Crystal record: V2Ru4ZnSi (P4/mmm)

V2Ru4ZnSi was built from VRu2Si (Fm-3m) by making a 1 + 1 superlattice of Si and Zn (001) planes (on the ordered crystal's own axes).

Method
The geometry is from r2SCAN (VASP, 500 eV cutoff) under symmetry constraints. Single-point runs followed with TM (VASP). Values from PBEsol (VASP) and the machine-learned potential PET-OMat-S follow a separate relaxation.

Computing times, on virtual CPUs of a shared Intel Xeon server
Method | k-points | One run
r2SCAN (VASP) | 9×9×6 | 3.2 min on 4 CPUs
PBEsol (VASP) | 9×9×6 | 2.6 min on 1 CPU
TM (VASP) | 9×9×6 | 8 min on 4 CPUs
MS2 (VASP) | 9×9×6 | 4.4 min on 4 CPUs
PET-OMat-S | n/a | under 1 s on 1 CPU
One run is the wall time to compute the 8-atom cell from scratch, at fixed geometry with those k-points, plus any analysis of its bands, orbitals and charges, which differs between methods.

Optical values are for the mean permittivity over polarisations, from direct transitions, broadened by 0.1 eV or more, and lack excitons, local fields and phonons. They have a k-mesh of their own (14×14×10), which can leave them a few per cent off. Free electrons have Gaussian fillings of 0.2 eV here, and an assumed damping of 0.1 eV. In tests on known metals, the reflectance of orange or red light was typically 5 points off, but up to 30 in coloured ones such as copper and gold. In tests on known crystals, the index and extinction at 193 nm were typically 0.1 off, and at times 0.6. TM is Tao and Mo's meta-GGA, which comes from an expansion of the density matrix. The density of states is a broadened average over interpolated bands, and can be 20% or more from the value at the Fermi level itself.

Structure
The crystal is tetragonal (P4/mmm). Its primitive cell in POSCAR format:
V2Ru4ZnSi
1.0
4.1896 0 0
0 4.1896 0
0 0 5.9427
Zn Si V Ru
1 1 2 4
Direct
0.5 0.5 0
0 0 0.5
0 0 0
0.5 0.5 0.5
0.5 0 0.2556
0 0.5 0.7444
0 0.5 0.2556
0.5 0 0.7444

Stability
At 0 K, PET-OMat-S finds no imaginary vibration in a supercell of 64 atoms.

Properties
Property | Method and value
Formation energy (eV/atom) | r2SCAN gives −0.546, PBEsol gives −0.467, PET-OMat-S gives −0.442
Volume per atom (Å³) | r2SCAN gives 13.04, PBEsol gives 12.85, PET-OMat-S gives 13.29
Reflectance at 589 nm (%) | r2SCAN gives 64.1, PBEsol gives 65.0
Refractive index at 589 nm | r2SCAN gives 6.38, PBEsol gives 5.84
Extinction coefficient at 193 nm | r2SCAN gives 2.33, PBEsol gives 2.30
Bulk modulus (GPa) | PET-OMat-S gives 240
Density of states within 0.4 eV of E_F (states/eV per atom) | r2SCAN gives 0.21, PBEsol gives 0.33, TM gives 0.26

It has no band gap in r2SCAN, and the states at the Fermi level are mainly V d and Ru d. In GPAW, PBEsol gives a refractive index at 589 nm of 5.34 (while in VASP it gives 5.84).